Relaxed structures: Cs2Rb2HgBi2

The amount of Sb in Cs2Rb2HgBi2 was varied, by putting it in place of one Bi atom in cells of 28 and 14 atoms. In each cell the atoms and the lattice relaxed.

Sb substituting for Bi in Cs2Rb2HgBi2 (R-3m), 12.5% Sb, relaxed in HSE06:
{"group": "R3m", "cell": {"a": 12.959, "c": 32.209}, "sites": [["Bi", "3a", 0, 0, 0.0839], ["Bi", "9b", 0.0003, 0.5001, 0.9147], ["Bi", "9b", 0.1668, 0.3335, 0.4189], ["Cs", "3a", 0, 0, 0.2065], ["Cs", "3a", 0, 0, 0.7944], ["Cs", "9b", 0.1667, 0.3335, 0.1264], ["Cs", "9b", 0.1685, 0.3369, 0.5407], ["Hg", "3a", 0, 0, 0.9986], ["Hg", "9b", 0.0001, 0.5001, 0.0001], ["Rb", "3a", 0, 0, 0.3817], ["Rb", "3a", 0, 0, 0.6174], ["Rb", "9b", 0.0011, 0.5006, 0.382], ["Rb", "9b", 0.0023, 0.5011, 0.6178], ["Sb", "3a", 0, 0, 0.9156]]}

Sb substituting for Bi in Cs2Rb2HgBi2 (R-3m), 12.5% Sb, relaxed in PBEsol:
{"group": "R3m", "cell": {"a": 12.68, "c": 31.765}, "sites": [["Bi", "3a", 0, 0, 0.0847], ["Bi", "9b", 0.0003, 0.5001, 0.914], ["Bi", "9b", 0.1668, 0.3336, 0.4196], ["Cs", "3a", 0, 0, 0.2057], ["Cs", "3a", 0, 0, 0.7952], ["Cs", "9b", 0.1667, 0.3334, 0.1271], ["Cs", "9b", 0.1685, 0.3371, 0.54], ["Hg", "3a", 0, 0, 0.9986], ["Hg", "9b", 0.0001, 0.5001, 0.0001], ["Rb", "3a", 0, 0, 0.3796], ["Rb", "3a", 0, 0, 0.6195], ["Rb", "9b", 0.0011, 0.5005, 0.3799], ["Rb", "9b", 0.0022, 0.5011, 0.6199], ["Sb", "3a", 0, 0, 0.9149]]}

Sb substituting for Bi in Cs2Rb2HgBi2 (R-3m), 12.5% Sb, relaxed in r2SCAN:
{"group": "R3m", "cell": {"a": 12.849, "c": 32.298}, "sites": [["Bi", "3a", 0, 0, 0.9163], ["Bi", "9b", 0.0003, 0.5001, 0.9148], ["Bi", "9b", 0.1668, 0.3336, 0.4184], ["Cs", "3a", 0, 0, 0.2046], ["Cs", "3a", 0, 0, 0.7947], ["Cs", "9b", 0.0001, 0.5001, 0.2059], ["Cs", "9b", 0.0037, 0.5019, 0.7937], ["Hg", "3a", 0, 0, 0.0013], ["Hg", "9b", 0.1667, 0.3335, 0.3332], ["Rb", "3a", 0, 0, 0.3791], ["Rb", "3a", 0, 0, 0.6218], ["Rb", "9b", 0.1672, 0.3344, 0.9548], ["Rb", "9b", 0.1677, 0.3355, 0.7121], ["Sb", "3a", 0, 0, 0.084]]}

Sb substituting for Bi in Cs2Rb2HgBi2 (R-3m), 25% Sb, relaxed in HSE06:
14
Lattice="-6.4672 0 0 3.2336 -5.6007 0 0 3.7338 21.4251" pbc="T T T"
Hg 0 0 0.048
Rb -3.234 -1.867 1.624
Sb 0 0 2.72
Cs 0 -3.734 4.023
Cs 0 0 6.596
Bi 0 -3.734 7.945
Rb -3.234 -1.867 9.128
Hg 0 -3.734 10.697
Rb 0 0 12.254
Bi -3.234 1.867 13.45
Cs -3.234 -1.867 14.787
Cs -3.234 1.867 17.377
Bi -3.234 -1.867 18.724
Rb 0 0 19.889

Sb substituting for Bi in Cs2Rb2HgBi2 (R-3m), 25% Sb, relaxed in PBEsol:
14
Lattice="-6.3278 0 0 3.1639 -5.48 0 0 3.6533 21.1303" pbc="T T T"
Hg 0 0 0.049
Rb -3.164 -1.827 1.536
Sb 0 0 2.706
Cs 0 -3.653 3.986
Cs 0 0 6.484
Bi 0 -3.653 7.811
Rb -3.164 -1.827 9.07
Hg 0 -3.653 10.548
Rb 0 0 12.019
Bi -3.164 1.827 13.286
Cs -3.164 -1.827 14.608
Cs -3.164 1.827 17.114
Bi -3.164 -1.827 18.445
Rb 0 0 19.684

Sb substituting for Bi in Cs2Rb2HgBi2 (R-3m), 25% Sb, relaxed in r2SCAN:
14
Lattice="-6.4128 0 0 3.2064 -5.5536 0 0 3.7024 21.4863" pbc="T T T"
Hg 0 0 0.046
Rb -3.206 -1.851 1.515
Sb 0 0 2.715
Cs 0 -3.702 4.067
Cs 0 0 6.585
Bi 0 -3.702 7.979
Rb -3.206 -1.851 9.268
Hg 0 -3.702 10.728
Rb 0 0 12.18
Bi -3.206 1.851 13.479
Cs -3.206 -1.851 14.866
Cs -3.206 1.851 17.39
Bi -3.206 -1.851 18.786
Rb 0 0 20.058
